Mo2RhCu (Pmmm)

This crystal was derived from Mo2RhPt (Pmmm) by replacing Pt by Cu.

r2SCAN: meta-GGA DFT (our DFT code), gave the structure
PBEsol: plane-wave DFT (our DFT code), relaxed for itself

Computing times, on virtual CPUs of a shared AMD EPYC server
Method | k-points | One run
r2SCAN (our DFT code) | 14×9×7 | 33 s on 1 CPU
PBEsol (our DFT code) | 14×9×7 | 25 s on 1 CPU
MS-PBEl (VASP) | 14×9×7 | not given
rSCAN (GPAW) | 14×9×7 | not given
HSE06 (our DFT code) | 11×7×6 | 58 s on 2 CPUs
HISS (our DFT code) | 11×7×6 | 55 s on 2 CPUs
PBEsol+DMFT (w2dynamics) | 16×10×8 | not given
One run is the wall time to compute the 4-atom cell from scratch, at fixed geometry with those k-points, plus any analysis of its bands, orbitals and charges, which differs between methods. DMFT's k-points and times are for primitive cells, which can have fewer atoms, and one run covers its bands and all the iterations of its loop.

The plasma energy is the unscreened one, from the bands' slopes on the Fermi surface, which was sampled on a fine grid of its own, and not on the k-mesh. It is not the plasmon's energy, which is shifted by transitions between bands. Among metals that have been measured, Drude fits to optical data mostly come within 10% of such values for simple and noble metals. They are up to about 40% lower for transition metals and their compounds, and lower still for strongly correlated ones. The mean over directions is a root mean square. The resistivity is only the part that phonons cause in a perfect, ordered crystal, by the Boltzmann equation with harmonic phonons and no thermal expansion. In tests, half of 74 compounds measured 1.1 to 2 times r2SCAN's value, or 1.2 to 2.1 times PBEsol's, in part from their defects. A quarter measured more, carbides often several times as much, and a few about a third less than was computed. The mean over directions is the inverse of the mean conductivity, and is near a polycrystal's value.

Formation energy (eV/atom): r2SCAN gives 0.025, PBEsol gives 0.006
Volume per atom (Å³): r2SCAN gives 14.03, PBEsol gives 13.81
Resistivity from phonons at 300 K (mean over directions), in μΩ cm: r2SCAN gives 15.5, PBEsol gives 13.5
Drude plasma energy (mean over directions), in eV: r2SCAN gives 6.35, PBEsol gives 6.60

It has no band gap in r2SCAN. It has none in HSE06 or HISS either. Dynamical mean-field theory (PBEsol+DMFT in w2dynamics; U = 3.2 eV and J = 0.53 eV on Mo d; U = 4.5 eV and J = 0.67 eV on Rh d) describes the paramagnet at 600 K. Such results depend on U and J. The paramagnet is a Fermi liquid. It has a mass enhancement of 1.1 and no large unscreened d moment.

At 0 K, r2SCAN finds no imaginary vibration in a supercell of 120 atoms. In r2SCAN it is unstable against its elements.

{"space_group": "Pmmm (No. 47)", "abc_angstrom": [2.682, 3.969, 5.273], "angles": [90, 90, 90], "sites": [["Mo", "2q", 0, 0, 0.2535], ["Rh", "1f", 0.5, 0.5, 0], ["Cu", "1h", 0.5, 0.5, 0.5]]}